Relaxed structures: C6H16ClIN2Zn

Hydrostatic pressure was applied to C6H16ClIN2Zn. The atoms and the lattice relaxed at each pressure.

C6H16ClIN2Zn (C2/c), relaxed in r2SCAN+D3(BJ):
{"group": "C2/c", "cell": {"a": 22.762, "b": 7.193, "c": 14.9, "beta": 110.87}, "sites": [["C", "8f", 0.0264, 0.1602, 0.4029], ["C", "8f", 0.1084, 0.3249, 0.3718], ["C", "8f", 0.1235, 0.0004, 0.9171], ["C", "8f", 0.1281, 0.1362, 0.9971], ["C", "8f", 0.1487, 0.1534, 0.1682], ["C", "8f", 0.2329, 0.0723, 0.1132], ["Cl", "8f", 0.2206, 0.4063, 0.5999], ["H", "8f", 0.0052, 0.1226, 0.3269], ["H", "8f", 0.0069, 0.2916, 0.4156], ["H", "8f", 0.0149, 0.0515, 0.4446], ["H", "8f", 0.0813, 0.1718, 0.9966], ["H", "8f", 0.0872, 0.2909, 0.2955], ["H", "8f", 0.0883, 0.4556, 0.3842], ["H", "8f", 0.096, 0.0622, 0.8475], ["H", "8f", 0.0992, 0.1324, 0.1562], ["H", "8f", 0.1502, 0.2657, 0.9869], ["H", "8f", 0.1584, 0.3021, 0.1669], ["H", "8f", 0.1589, 0.3399, 0.3915], ["H", "8f", 0.1701, 0.0314, 0.4163], ["H", "8f", 0.177, 0.0967, 0.2379], ["H", "8f", 0.2418, 0.4945, 0.8183], ["H", "8f", 0.2451, 0.0037, 0.0572], ["H", "8f", 0.246, 0.2191, 0.1173], ["I", "8f", 0.0626, 0.3196, 0.6614], ["N", "8f", 0.0949, 0.178, 0.4306], ["N", "8f", 0.1645, 0.0555, 0.0927], ["Zn", "8f", 0.138, 0.2243, 0.5786]]}

C6H16ClIN2Zn (C2/c), relaxed in rVV10:
{"group": "C2/c", "cell": {"a": 22.703, "b": 7.184, "c": 14.871, "beta": 110.78}, "sites": [["C", "8f", 0.0252, 0.1605, 0.4014], ["C", "8f", 0.1085, 0.3279, 0.371], ["C", "8f", 0.1235, 0.0019, 0.9157], ["C", "8f", 0.1284, 0.1393, 0.9964], ["C", "8f", 0.1491, 0.1586, 0.1694], ["C", "8f", 0.2344, 0.0739, 0.1141], ["Cl", "8f", 0.2216, 0.4116, 0.6016], ["H", "8f", 0.0038, 0.1236, 0.3246], ["H", "8f", 0.0056, 0.293, 0.4145], ["H", "8f", 0.0135, 0.0503, 0.443], ["H", "8f", 0.0813, 0.1762, 0.9958], ["H", "8f", 0.0876, 0.2954, 0.2938], ["H", "8f", 0.0881, 0.4592, 0.3839], ["H", "8f", 0.0958, 0.0646, 0.8457], ["H", "8f", 0.0993, 0.1362, 0.1578], ["H", "8f", 0.1508, 0.2694, 0.9856], ["H", "8f", 0.1584, 0.3087, 0.1675], ["H", "8f", 0.1595, 0.3432, 0.3916], ["H", "8f", 0.1705, 0.0306, 0.4146], ["H", "8f", 0.178, 0.1028, 0.2397], ["H", "8f", 0.2404, 0.4923, 0.8164], ["H", "8f", 0.2466, 0.0026, 0.058], ["H", "8f", 0.2481, 0.2214, 0.1174], ["I", "8f", 0.06, 0.3211, 0.6634], ["N", "8f", 0.0944, 0.1782, 0.4294], ["N", "8f", 0.1651, 0.059, 0.0933], ["Zn", "8f", 0.1377, 0.226, 0.5805]]}

C6H16ClIN2Zn (C2/c), relaxed in r2SCAN+D4:
{"group": "C2/c", "cell": {"a": 22.876, "b": 7.222, "c": 14.975, "beta": 110.92}, "sites": [["C", "8f", 0.0268, 0.1602, 0.4033], ["C", "8f", 0.1085, 0.3237, 0.3722], ["C", "8f", 0.1235, 0.0001, 0.4178], ["C", "8f", 0.128, 0.1347, 0.9976], ["C", "8f", 0.1487, 0.1513, 0.1679], ["C", "8f", 0.2324, 0.0713, 0.1131], ["Cl", "8f", 0.2203, 0.4064, 0.5996], ["H", "8f", 0.0058, 0.1222, 0.3277], ["H", "8f", 0.0074, 0.2913, 0.4155], ["H", "8f", 0.0154, 0.0525, 0.445], ["H", "8f", 0.0815, 0.1696, 0.9971], ["H", "8f", 0.0876, 0.2892, 0.2962], ["H", "8f", 0.0885, 0.4541, 0.3841], ["H", "8f", 0.0962, 0.0618, 0.8486], ["H", "8f", 0.0994, 0.1302, 0.1561], ["H", "8f", 0.1499, 0.264, 0.9876], ["H", "8f", 0.1582, 0.2994, 0.1667], ["H", "8f", 0.1588, 0.3388, 0.392], ["H", "8f", 0.17, 0.0315, 0.4171], ["H", "8f", 0.1769, 0.0947, 0.2372], ["H", "8f", 0.2423, 0.4951, 0.8188], ["H", "8f", 0.2446, 0.0032, 0.0573], ["H", "8f", 0.2453, 0.2177, 0.1171], ["I", "8f", 0.063, 0.3193, 0.6608], ["N", "8f", 0.095, 0.1779, 0.4309], ["N", "8f", 0.1643, 0.054, 0.0926], ["Zn", "8f", 0.1381, 0.2249, 0.5783]]}

C6H16ClIN2Zn (C2/c), at 1 GPa, relaxed in r2SCAN+D3(BJ):
{"group": "C2/c", "cell": {"a": 22.164, "b": 7.027, "c": 14.524, "beta": 110.74}, "sites": [["C", "8f", 0.0235, 0.1588, 0.4018], ["C", "8f", 0.1075, 0.3281, 0.3703], ["C", "8f", 0.1227, 0.0062, 0.9147], ["C", "8f", 0.128, 0.1453, 0.9969], ["C", "8f", 0.1488, 0.1608, 0.1722], ["C", "8f", 0.2353, 0.0765, 0.1159], ["Cl", "8f", 0.2215, 0.4078, 0.6], ["H", "8f", 0.0016, 0.1232, 0.3236], ["H", "8f", 0.0039, 0.2928, 0.4162], ["H", "8f", 0.0116, 0.0456, 0.4432], ["H", "8f", 0.0803, 0.1836, 0.9968], ["H", "8f", 0.0852, 0.2959, 0.2919], ["H", "8f", 0.0874, 0.4615, 0.3844], ["H", "8f", 0.0941, 0.0691, 0.8436], ["H", "8f", 0.0982, 0.1376, 0.1605], ["H", "8f", 0.1511, 0.277, 0.9864], ["H", "8f", 0.1581, 0.3133, 0.1709], ["H", "8f", 0.1593, 0.3422, 0.3896], ["H", "8f", 0.1704, 0.0263, 0.4132], ["H", "8f", 0.1781, 0.103, 0.2435], ["H", "8f", 0.2391, 0.4926, 0.8141], ["H", "8f", 0.2474, 0.0056, 0.0581], ["H", "8f", 0.2496, 0.226, 0.1203], ["I", "8f", 0.0602, 0.3235, 0.6637], ["N", "8f", 0.0937, 0.1763, 0.4297], ["N", "8f", 0.1651, 0.0618, 0.0947], ["Zn", "8f", 0.1374, 0.2219, 0.5802]]}

C6H16ClIN2Zn (C2/c), at 1 GPa, relaxed in rVV10:
{"group": "C2/c", "cell": {"a": 22.164, "b": 7.039, "c": 14.564, "beta": 110.71}, "sites": [["C", "8f", 0.0226, 0.1595, 0.4006], ["C", "8f", 0.1079, 0.33, 0.3702], ["C", "8f", 0.1227, 0.0076, 0.9143], ["C", "8f", 0.1282, 0.1478, 0.9966], ["C", "8f", 0.1493, 0.1658, 0.1732], ["C", "8f", 0.2367, 0.0786, 0.1167], ["Cl", "8f", 0.2223, 0.4118, 0.6008], ["H", "8f", 0.0005, 0.1239, 0.3221], ["H", "8f", 0.003, 0.2945, 0.4152], ["H", "8f", 0.0105, 0.0456, 0.4423], ["H", "8f", 0.0801, 0.1866, 0.9966], ["H", "8f", 0.086, 0.2993, 0.2913], ["H", "8f", 0.0875, 0.4639, 0.3847], ["H", "8f", 0.0939, 0.0712, 0.843], ["H", "8f", 0.0984, 0.1414, 0.1616], ["H", "8f", 0.1515, 0.2797, 0.9856], ["H", "8f", 0.1583, 0.3192, 0.1714], ["H", "8f", 0.1601, 0.3445, 0.3905], ["H", "8f", 0.1706, 0.0256, 0.4124], ["H", "8f", 0.1791, 0.109, 0.2448], ["H", "8f", 0.2378, 0.4904, 0.8127], ["H", "8f", 0.2485, 0.2716, 0.8793], ["H", "8f", 0.2489, 0.0059, 0.059], ["I", "8f", 0.058, 0.3251, 0.6654], ["N", "8f", 0.0933, 0.1762, 0.4289], ["N", "8f", 0.1658, 0.0653, 0.0954], ["Zn", "8f", 0.1371, 0.2232, 0.5822]]}

C6H16ClIN2Zn (C2/c), at 1 GPa, relaxed in r2SCAN+D4:
{"group": "C2/c", "cell": {"a": 22.235, "b": 7.051, "c": 14.577, "beta": 110.72}, "sites": [["C", "8f", 0.0239, 0.1586, 0.402], ["C", "8f", 0.1075, 0.3271, 0.3705], ["C", "8f", 0.1227, 0.0057, 0.9152], ["C", "8f", 0.128, 0.1442, 0.9971], ["C", "8f", 0.1488, 0.1595, 0.1718], ["C", "8f", 0.235, 0.0759, 0.1156], ["Cl", "8f", 0.2212, 0.4076, 0.5998], ["H", "8f", 0.002, 0.1231, 0.3241], ["H", "8f", 0.0042, 0.292, 0.4163], ["H", "8f", 0.012, 0.0458, 0.4434], ["H", "8f", 0.0804, 0.1822, 0.997], ["H", "8f", 0.0853, 0.2949, 0.2924], ["H", "8f", 0.0876, 0.4602, 0.3846], ["H", "8f", 0.0943, 0.0687, 0.8444], ["H", "8f", 0.0983, 0.1367, 0.1599], ["H", "8f", 0.1511, 0.2755, 0.9867], ["H", "8f", 0.1581, 0.3115, 0.1706], ["H", "8f", 0.1592, 0.3412, 0.3896], ["H", "8f", 0.1703, 0.0265, 0.4135], ["H", "8f", 0.1779, 0.1017, 0.2427], ["H", "8f", 0.2395, 0.4933, 0.8147], ["H", "8f", 0.2472, 0.0056, 0.058], ["H", "8f", 0.2491, 0.2249, 0.1201], ["I", "8f", 0.0605, 0.3234, 0.6636], ["N", "8f", 0.0938, 0.176, 0.4299], ["N", "8f", 0.165, 0.0609, 0.0944], ["Zn", "8f", 0.1374, 0.222, 0.5799]]}

C6H16ClIN2Zn (C2/c), at 2 GPa, relaxed in r2SCAN+D3(BJ):
{"group": "C2/c", "cell": {"a": 21.788, "b": 6.907, "c": 14.293, "beta": 110.73}, "sites": [["C", "8f", 0.0219, 0.1556, 0.401], ["C", "8f", 0.1069, 0.3284, 0.369], ["C", "8f", 0.1223, 0.0123, 0.913], ["C", "8f", 0.1284, 0.1538, 0.9967], ["C", "8f", 0.1494, 0.167, 0.1748], ["C", "8f", 0.2374, 0.0802, 0.1177], ["Cl", "8f", 0.2221, 0.4071, 0.599], ["H", "8f", 0.0007, 0.1218, 0.1787], ["H", "8f", 0.0022, 0.2912, 0.417], ["H", "8f", 0.0099, 0.0385, 0.4422], ["H", "8f", 0.0801, 0.1945, 0.997], ["H", "8f", 0.0832, 0.2982, 0.2893], ["H", "8f", 0.0872, 0.464, 0.3851], ["H", "8f", 0.0928, 0.0763, 0.8411], ["H", "8f", 0.0978, 0.1445, 0.1618], ["H", "8f", 0.1525, 0.2865, 0.986], ["H", "8f", 0.1593, 0.3219, 0.1748], ["H", "8f", 0.1595, 0.3414, 0.3872], ["H", "8f", 0.1706, 0.0211, 0.4107], ["H", "8f", 0.1786, 0.1059, 0.2467], ["H", "8f", 0.237, 0.4928, 0.8117], ["H", "8f", 0.2474, 0.2683, 0.8762], ["H", "8f", 0.2495, 0.0095, 0.0585], ["I", "8f", 0.059, 0.3274, 0.6646], ["N", "8f", 0.093, 0.1729, 0.4288], ["N", "8f", 0.1659, 0.0677, 0.0957], ["Zn", "8f", 0.1371, 0.2186, 0.5809]]}

C6H16ClIN2Zn (C2/c), at 2 GPa, relaxed in rVV10:
{"group": "C2/c", "cell": {"a": 21.827, "b": 6.93, "c": 14.342, "beta": 110.75}, "sites": [["C", "8f", 0.021, 0.1563, 0.4003], ["C", "8f", 0.1072, 0.33, 0.3693], ["C", "8f", 0.1223, 0.0133, 0.9127], ["C", "8f", 0.1288, 0.1559, 0.9966], ["C", "8f", 0.15, 0.1716, 0.1757], ["C", "8f", 0.2388, 0.0817, 0.1187], ["Cl", "8f", 0.223, 0.4104, 0.5999], ["H", "8f", 0.0014, 0.2927, 0.4166], ["H", "8f", 0.0018, 0.1231, 0.1797], ["H", "8f", 0.0088, 0.0388, 0.4415], ["H", "8f", 0.0802, 0.1972, 0.9968], ["H", "8f", 0.0838, 0.3013, 0.2892], ["H", "8f", 0.0874, 0.4658, 0.3859], ["H", "8f", 0.0927, 0.078, 0.8405], ["H", "8f", 0.0983, 0.148, 0.1633], ["H", "8f", 0.1528, 0.2889, 0.9853], ["H", "8f", 0.1595, 0.3272, 0.1748], ["H", "8f", 0.1601, 0.343, 0.3885], ["H", "8f", 0.1707, 0.0205, 0.41], ["H", "8f", 0.1798, 0.112, 0.2481], ["H", "8f", 0.2357, 0.4905, 0.8101], ["H", "8f", 0.2455, 0.2667, 0.876], ["H", "8f", 0.2492, 0.4911, 0.9404], ["I", "8f", 0.0571, 0.3276, 0.6659], ["N", "8f", 0.0927, 0.1728, 0.4284], ["N", "8f", 0.1667, 0.0708, 0.0965], ["Zn", "8f", 0.137, 0.2196, 0.5831]]}

C6H16ClIN2Zn (C2/c), at 2 GPa, relaxed in r2SCAN+D4:
{"group": "C2/c", "cell": {"a": 21.842, "b": 6.93, "c": 14.332, "beta": 110.69}, "sites": [["C", "8f", 0.0222, 0.1554, 0.4012], ["C", "8f", 0.107, 0.3276, 0.3692], ["C", "8f", 0.1224, 0.0118, 0.9134], ["C", "8f", 0.1285, 0.1528, 0.9968], ["C", "8f", 0.1493, 0.1658, 0.1744], ["C", "8f", 0.2371, 0.0797, 0.1174], ["Cl", "8f", 0.2218, 0.4065, 0.599], ["H", "8f", 0.0004, 0.1217, 0.1782], ["H", "8f", 0.0025, 0.2906, 0.4171], ["H", "8f", 0.0102, 0.0389, 0.4423], ["H", "8f", 0.0803, 0.1934, 0.9971], ["H", "8f", 0.0833, 0.2974, 0.2898], ["H", "8f", 0.0874, 0.4629, 0.3853], ["H", "8f", 0.0931, 0.0756, 0.8416], ["H", "8f", 0.0977, 0.1438, 0.1614], ["H", "8f", 0.1524, 0.2852, 0.9861], ["H", "8f", 0.1593, 0.3202, 0.1745], ["H", "8f", 0.1595, 0.3407, 0.3872], ["H", "8f", 0.1705, 0.0214, 0.411], ["H", "8f", 0.1783, 0.1047, 0.2461], ["H", "8f", 0.2374, 0.4932, 0.8123], ["H", "8f", 0.2478, 0.2693, 0.8764], ["H", "8f", 0.2493, 0.0096, 0.0584], ["I", "8f", 0.059, 0.3271, 0.6643], ["N", "8f", 0.0932, 0.1728, 0.4289], ["N", "8f", 0.1658, 0.0669, 0.0955], ["Zn", "8f", 0.137, 0.2186, 0.5807]]}

C6H16ClIN2Zn (C2/c), at 3 GPa, relaxed in r2SCAN+D3(BJ):
{"group": "C2/c", "cell": {"a": 21.498, "b": 6.822, "c": 14.102, "beta": 110.65}, "sites": [["C", "8f", 0.0207, 0.1536, 0.4006], ["C", "8f", 0.1065, 0.3293, 0.3685], ["C", "8f", 0.1221, 0.0164, 0.9116], ["C", "8f", 0.1288, 0.1602, 0.9963], ["C", "8f", 0.1498, 0.1725, 0.1765], ["C", "8f", 0.239, 0.0838, 0.119], ["Cl", "8f", 0.2225, 0.4052, 0.5988], ["H", "8f", 0.001, 0.2901, 0.4181], ["H", "8f", 0.0024, 0.1219, 0.1802], ["H", "8f", 0.0085, 0.0335, 0.4412], ["H", "8f", 0.0801, 0.203, 0.9968], ["H", "8f", 0.0819, 0.3013, 0.2878], ["H", "8f", 0.0872, 0.4662, 0.3863], ["H", "8f", 0.092, 0.0807, 0.8388], ["H", "8f", 0.0975, 0.1499, 0.163], ["H", "8f", 0.1535, 0.2935, 0.9852], ["H", "8f", 0.1597, 0.3414, 0.3858], ["H", "8f", 0.1598, 0.3293, 0.177], ["H", "8f", 0.1708, 0.0176, 0.4086], ["H", "8f", 0.1791, 0.11, 0.2492], ["H", "8f", 0.2355, 0.4916, 0.81], ["H", "8f", 0.245, 0.2634, 0.8741], ["H", "8f", 0.2488, 0.4871, 0.9413], ["I", "8f", 0.0577, 0.3291, 0.6647], ["N", "8f", 0.0927, 0.1706, 0.4284], ["N", "8f", 0.1666, 0.0728, 0.0965], ["Zn", "8f", 0.1368, 0.2151, 0.5818]]}

C6H16ClIN2Zn (C2/c), at 3 GPa, relaxed in rVV10:
{"group": "C2/c", "cell": {"a": 21.544, "b": 6.851, "c": 14.161, "beta": 110.68}, "sites": [["C", "8f", 0.0199, 0.1539, 0.4], ["C", "8f", 0.1068, 0.3302, 0.3691], ["C", "8f", 0.122, 0.0176, 0.9114], ["C", "8f", 0.1292, 0.1623, 0.9961], ["C", "8f", 0.1504, 0.1778, 0.1773], ["C", "8f", 0.2404, 0.0857, 0.1199], ["Cl", "8f", 0.2234, 0.4084, 0.5992], ["H", "8f", 0.0003, 0.2909, 0.4182], ["H", "8f", 0.0034, 0.1235, 0.1812], ["H", "8f", 0.0075, 0.0329, 0.4404], ["H", "8f", 0.0802, 0.2058, 0.9967], ["H", "8f", 0.0823, 0.304, 0.288], ["H", "8f", 0.0875, 0.4672, 0.3878], ["H", "8f", 0.0918, 0.0826, 0.8385], ["H", "8f", 0.098, 0.1542, 0.1644], ["H", "8f", 0.154, 0.2957, 0.9846], ["H", "8f", 0.1601, 0.3351, 0.1768], ["H", "8f", 0.1604, 0.3422, 0.3872], ["H", "8f", 0.1708, 0.0173, 0.4081], ["H", "8f", 0.1803, 0.1169, 0.2504], ["H", "8f", 0.2342, 0.4892, 0.8085], ["H", "8f", 0.2431, 0.2615, 0.8736], ["H", "8f", 0.2476, 0.487, 0.9402], ["I", "8f", 0.0559, 0.3304, 0.6658], ["N", "8f", 0.0923, 0.17, 0.4281], ["N", "8f", 0.1674, 0.0762, 0.0973], ["Zn", "8f", 0.1369, 0.2158, 0.5841]]}

C6H16ClIN2Zn (C2/c), at 3 GPa, relaxed in r2SCAN+D4:
{"group": "C2/c", "cell": {"a": 21.541, "b": 6.842, "c": 14.132, "beta": 110.59}, "sites": [["C", "8f", 0.021, 0.1535, 0.4009], ["C", "8f", 0.1066, 0.3285, 0.3686], ["C", "8f", 0.1222, 0.016, 0.9119], ["C", "8f", 0.1288, 0.1593, 0.9964], ["C", "8f", 0.1496, 0.1714, 0.1762], ["C", "8f", 0.2388, 0.0834, 0.1187], ["Cl", "8f", 0.2224, 0.4052, 0.5991], ["H", "8f", 0.0013, 0.2897, 0.4183], ["H", "8f", 0.002, 0.1218, 0.1798], ["H", "8f", 0.0088, 0.0338, 0.4415], ["H", "8f", 0.0802, 0.2019, 0.997], ["H", "8f", 0.0821, 0.3004, 0.2881], ["H", "8f", 0.0874, 0.4651, 0.3864], ["H", "8f", 0.0922, 0.0803, 0.8393], ["H", "8f", 0.0974, 0.1493, 0.1627], ["H", "8f", 0.1535, 0.2923, 0.9854], ["H", "8f", 0.1597, 0.3406, 0.3858], ["H", "8f", 0.1598, 0.3276, 0.1769], ["H", "8f", 0.1708, 0.018, 0.4088], ["H", "8f", 0.1787, 0.1087, 0.2487], ["H", "8f", 0.2358, 0.492, 0.8105], ["H", "8f", 0.2454, 0.2642, 0.8742], ["H", "8f", 0.249, 0.4869, 0.9415], ["I", "8f", 0.0579, 0.3289, 0.6647], ["N", "8f", 0.0928, 0.1705, 0.4285], ["N", "8f", 0.1665, 0.072, 0.0963], ["Zn", "8f", 0.1368, 0.2153, 0.5816]]}
